Relaxed structures: InGa4Al3P8

One point defect at a time was put into InGa4Al3P8: In-on-Al antisite (site 2 of 2); H interstitial. The perfect cell has 32 atoms. Its lattice was held, and the atoms relaxed.

InGa4Al3P8 (P-4m2), relaxed in r2SCAN:
{"group": "P-4m2", "cell": {"a": 3.899, "c": 22.112}, "sites": [["Al", "1c", 0.5, 0.5, 0.5], ["Al", "2f", 0.5, 0.5, 0.2549], ["Ga", "2e", 0, 0, 0.1323], ["Ga", "2e", 0, 0, 0.3775], ["In", "1b", 0.5, 0.5, 0], ["P", "2g", 0, 0.5, 0.1937], ["P", "2g", 0, 0.5, 0.4388], ["P", "2g", 0, 0.5, 0.6839], ["P", "2g", 0, 0.5, 0.9281]]}

InGa4Al3P8 (P-4m2), relaxed in PBEsol:
{"group": "P-4m2", "cell": {"a": 3.893, "c": 22.029}, "sites": [["Al", "1c", 0.5, 0.5, 0.5], ["Al", "2f", 0.5, 0.5, 0.2548], ["Ga", "2e", 0, 0, 0.1321], ["Ga", "2e", 0, 0, 0.3774], ["In", "1b", 0.5, 0.5, 0], ["P", "2g", 0, 0.5, 0.1934], ["P", "2g", 0, 0.5, 0.4387], ["P", "2g", 0, 0.5, 0.6839], ["P", "2g", 0, 0.5, 0.9284]]}

InGa4Al3P8 (P-4m2), relaxed in r2SCAN+D3(BJ)-ATM:
{"group": "P-4m2", "cell": {"a": 3.887, "c": 22.029}, "sites": [["Al", "1c", 0.5, 0.5, 0.5], ["Al", "2f", 0.5, 0.5, 0.255], ["Ga", "2e", 0, 0, 0.1324], ["Ga", "2e", 0, 0, 0.3775], ["In", "1b", 0.5, 0.5, 0], ["P", "2g", 0, 0.5, 0.1938], ["P", "2g", 0, 0.5, 0.4388], ["P", "2g", 0, 0.5, 0.6839], ["P", "2g", 0, 0.5, 0.9281]]}

A neutral In-on-Al antisite (site 2 of 2) in InGa4Al3P8 (P-4m2), 32-atom cell, relaxed in r2SCAN:
{"group": "I-42m", "cell": {"a": 5.515, "c": 44.224}, "sites": [["Al", "2b", 0, 0, 0.5], ["Al", "4e", 0, 0, 0.124], ["Al", "4e", 0, 0, 0.3766], ["Ga", "8h", 0, 0.5, 0.063], ["Ga", "8h", 0, 0.5, 0.1844], ["In", "2a", 0, 0, 0], ["In", "4e", 0, 0, 0.2501], ["P", "8i", 0.2379, 0.2379, 0.4672], ["P", "8i", 0.2478, 0.2478, 0.0934], ["P", "8i", 0.2491, 0.2491, 0.346], ["P", "8i", 0.2495, 0.2495, 0.2144]]}

A neutral In-on-Al antisite (site 2 of 2) in InGa4Al3P8 (P-4m2), 32-atom cell, relaxed in PBEsol:
{"group": "I-42m", "cell": {"a": 5.506, "c": 44.058}, "sites": [["Al", "2b", 0, 0, 0.5], ["Al", "4e", 0, 0, 0.1241], ["Al", "4e", 0, 0, 0.3766], ["Ga", "8h", 0, 0.5, 0.063], ["Ga", "8h", 0, 0.5, 0.1845], ["In", "2a", 0, 0, 0], ["In", "4e", 0, 0, 0.2501], ["P", "8i", 0.2382, 0.2382, 0.4671], ["P", "8i", 0.2478, 0.2478, 0.0934], ["P", "8i", 0.249, 0.249, 0.3459], ["P", "8i", 0.2495, 0.2495, 0.2145]]}

A neutral In-on-Al antisite (site 2 of 2) in InGa4Al3P8 (P-4m2), 32-atom cell, relaxed in r2SCAN+D3(BJ)-ATM:
{"group": "I-42m", "cell": {"a": 5.497, "c": 44.058}, "sites": [["Al", "2b", 0, 0, 0.5], ["Al", "4e", 0, 0, 0.124], ["Al", "4e", 0, 0, 0.3766], ["Ga", "8h", 0, 0.5, 0.063], ["Ga", "8h", 0, 0.5, 0.1844], ["In", "2a", 0, 0, 0], ["In", "4e", 0, 0, 0.2501], ["P", "8i", 0.2378, 0.2378, 0.4671], ["P", "8i", 0.2478, 0.2478, 0.0934], ["P", "8i", 0.2491, 0.2491, 0.346], ["P", "8i", 0.2495, 0.2495, 0.2143]]}

A neutral H interstitial in InGa4Al3P8 (P-4m2), 32-atom cell, relaxed in r2SCAN:
33
Lattice="3.8995 3.8995 0 -3.8995 3.8995 0 0 -3.8995 22.1119" pbc="T T T"
In -1.891 5.826 0.125
P -1.891 3.747 1.637
P 2.009 4.103 1.727
H -1.891 1.599 2.337
Ga 0.096 -0.099 3.003
Ga 0.022 3.8 3.003
P 0.076 1.865 4.348
P 0.042 5.765 4.348
Al -1.891 1.88 5.679
Al 2.009 1.893 5.706
P -1.891 3.831 7.031
P 2.009 3.843 7.042
Ga 0.062 -0.06 8.385
Ga 0.056 3.839 8.385
P 0.06 1.891 9.734
P 0.058 5.79 9.734
Al -1.891 1.893 11.076
Al 2.009 1.895 11.077
P -1.891 -0.054 12.422
P 2.009 -0.054 12.42
Ga 0.06 -0.051 13.769
Ga 0.058 3.849 13.769
P 0.062 -1.999 15.118
P 0.056 1.9 15.118
Al -1.891 1.902 16.469
Al 2.009 1.906 16.454
P -1.891 -0.053 17.809
P 2.009 -0.035 17.803
Ga 0.062 -0.04 19.152
Ga 0.056 3.859 19.152
P 0.14 -1.988 20.483
P -0.021 1.911 20.483
In -1.891 -1.962 21.914

A neutral H interstitial in InGa4Al3P8 (P-4m2), 32-atom cell, relaxed in PBEsol:
33
Lattice="3.893 3.893 0 -3.893 3.893 0 0 -3.893 22.0288" pbc="T T T"
In -1.888 5.807 0.176
P -1.888 3.687 1.635
P 2.005 4.111 1.708
H -1.888 1.676 2.303
Ga 0.087 -0.095 2.985
Ga 0.031 3.798 2.985
P 0.079 1.863 4.32
P 0.039 5.756 4.32
Al -1.888 1.878 5.646
Al 2.005 1.889 5.682
P -1.888 3.822 7.003
P 2.005 3.839 7.012
Ga 0.061 -0.06 8.35
Ga 0.057 3.833 8.35
P 0.061 1.887 9.693
P 0.057 5.78 9.693
Al -1.888 1.89 11.034
Al 2.005 1.892 11.036
P -1.888 -0.055 12.379
P 2.005 -0.055 12.377
Ga 0.06 -0.052 13.72
Ga 0.058 3.841 13.72
P 0.064 -1.998 15.064
P 0.054 1.895 15.064
Al -1.888 1.897 16.418
Al 2.005 1.901 16.394
P 2.005 -0.033 17.747
P -1.888 -0.06 17.753
Ga 0.061 -0.042 19.09
Ga 0.057 3.851 19.09
P 0.168 -1.988 20.417
P -0.05 1.905 20.417
In 2.005 1.92 21.79

A neutral H interstitial in InGa4Al3P8 (P-4m2), 32-atom cell, relaxed in r2SCAN+D3(BJ)-ATM:
33
Lattice="3.8869 3.8869 0 -3.8869 3.8869 0 0 -3.8869 22.0292" pbc="T T T"
In -1.885 5.809 0.131
P -1.885 3.732 1.63
P 2.002 4.089 1.718
H -1.885 1.601 2.328
Ga 0.095 -0.101 2.991
Ga 0.023 3.786 2.991
P 0.077 1.857 4.33
P 0.041 5.744 4.33
Al -1.885 1.873 5.656
Al 2.002 1.885 5.684
P -1.885 3.817 7.004
P 2.002 3.83 7.015
Ga 0.062 -0.061 8.353
Ga 0.056 3.826 8.353
P 0.06 1.884 9.696
P 0.058 5.771 9.696
Al -1.885 1.887 11.034
Al 2.002 1.889 11.036
P -1.885 -0.054 12.376
P 2.002 -0.054 12.373
Ga 0.06 -0.05 13.718
Ga 0.058 3.837 13.718
P 0.063 -1.992 15.062
P 0.055 1.894 15.062
Al -1.885 1.897 16.409
Al 2.002 1.901 16.392
P -1.885 -0.053 17.744
P 2.002 -0.033 17.737
Ga 0.062 -0.038 19.082
Ga 0.056 3.849 19.082
P 0.143 -1.98 20.408
P -0.025 1.907 20.408
In -1.885 -1.957 21.829
